Relaxed structures: NiSi

In NiSi, every Ni atom was replaced by Fe or Ru. Each began in the structure of NiSi, and the atoms and the lattice relaxed within its symmetry.

RuSi (P213), held on the lattice of NiSi, relaxed in r2SCAN (VASP):
{"group": "P2_13", "cell": {"a": 4.465}, "sites": [["Ru", "4a", 0.1097, 0.8903, 0.3903], ["Si", "4a", 0.0923, 0.4077, 0.5923]]}

RuSi (P213), held on the lattice of NiSi, relaxed in PBEsol (GPAW):
{"group": "P2_13", "cell": {"a": 4.476}, "sites": [["Ru", "4a", 0.109, 0.891, 0.391], ["Si", "4a", 0.0923, 0.4077, 0.5923]]}

RuSi (P213), held on the lattice of NiSi, relaxed in LDA (VASP):
{"group": "P2_13", "cell": {"a": 4.44}, "sites": [["Ru", "4a", 0.1088, 0.8912, 0.3912], ["Si", "4a", 0.0925, 0.4075, 0.5925]]}
